Relaxed structures: IrPtSi2

One point defect at a time was put into IrPtSi2: Ir vacancy (site 3 of 3); Pt vacancy (site 3 of 3). The perfect cell has 32 atoms. Its lattice was held, and the atoms relaxed.

IrPtSi2 (Cm), relaxed in PBEsol (VASP):
{"group": "Cm", "cell": {"a": 10.847, "b": 7.086, "c": 8.091, "beta": 131.8}, "sites": [["Ir", "2a", 0.2718, 0, 0.2977], ["Ir", "2a", 0.4774, 0, 0.2004], ["Ir", "4b", 0.2752, 0.2456, 0.8004], ["Pt", "2a", 0.2766, 0.5, 0.3005], ["Pt", "2a", 0.4716, 0.5, 0.1977], ["Pt", "4b", 0.4742, 0.2523, 0.699], ["Si", "2a", 0.1759, 0.5, 0.9102], ["Si", "2a", 0.1807, 0, 0.9269], ["Si", "2a", 0.2482, 0.5, 0.5809], ["Si", "2a", 0.2536, 0, 0.5788], ["Si", "4b", 0.0738, 0.2496, 0.082], ["Si", "4b", 0.4987, 0.2436, 0.422]]}

A neutral Ir vacancy (site 3 of 3) in IrPtSi2 (Cm), 32-atom cell, relaxed in PBEsol (VASP):
31
Lattice="0 -7.0864 0 -5.4085 0 -6.0175 5.4389 0 -6.0458" pbc="T T T"
Si -0.333 -5.331 -11.588
Si -0.333 -1.756 -11.588
Pt -1.31 -3.543 -10.24
Ir -1.409 0 -10.22
Si 0.414 0 -8.603
Si 0.492 -3.543 -8.523
Pt -1.327 -5.278 -7.844
Pt -1.327 -1.809 -7.844
Ir -4.052 -5.36 -7.28
Ir -4.052 -1.727 -7.28
Ir 1.372 -5.406 -7.208
Ir 1.372 -1.68 -7.208
Si 3.017 -3.543 -6.587
Si -2.33 -3.543 -6.465
Si -2.318 0 -6.548
Si 2.965 0 -6.369
Si -0.325 -5.31 -5.517
Si -0.325 -1.776 -5.517
Pt -4.048 0 -4.85
Ir -4.069 -3.543 -4.837
Pt 1.406 -3.543 -4.837
Ir -1.318 -3.543 -4.214
Pt -1.276 0 -4.224
Si 2.374 -5.391 -3.541
Si -3.113 -5.275 -3.491
Si -3.113 -1.811 -3.491
Si 2.374 -1.695 -3.541
Si 0.413 -3.543 -2.507
Si 0.364 0 -2.547
Pt -1.369 -5.325 -1.81
Pt -1.369 -1.761 -1.81

A neutral Pt vacancy (site 3 of 3) in IrPtSi2 (Cm), 32-atom cell, relaxed in PBEsol (VASP):
31
Lattice="0 -7.0864 0 -5.4085 0 -6.0175 5.4389 0 -6.0458" pbc="T T T"
Si -0.241 -5.371 -11.51
Si -0.241 -1.715 -11.51
Pt -1.329 -3.543 -10.253
Ir -1.29 0 -10.259
Si 0.34 0 -8.607
Si 0.483 -3.543 -8.549
Pt -1.349 -5.323 -7.831
Pt -1.349 -1.764 -7.831
Ir 1.378 -5.396 -7.302
Ir 1.378 -1.69 -7.302
Ir -4.047 -5.326 -7.217
Ir -4.047 -1.76 -7.217
Si 3.081 -3.543 -6.567
Si -2.343 -3.543 -6.488
Si 3.111 0 -6.465
Si -2.531 0 -6.41
Si -0.347 -5.327 -5.558
Si -0.347 -1.759 -5.558
Pt 1.408 -3.543 -4.866
Ir 1.297 0 -4.855
Ir -4.058 -3.543 -4.824
Ir -1.286 -3.543 -4.239
Pt -1.524 0 -4.201
Si 2.303 -5.366 -3.501
Si -3.05 -5.277 -3.516
Si -3.05 -1.81 -3.516
Si 2.303 -1.721 -3.501
Si 0.444 0 -2.562
Si 0.396 -3.543 -2.52
Pt -1.335 -5.323 -1.796
Pt -1.335 -1.763 -1.796
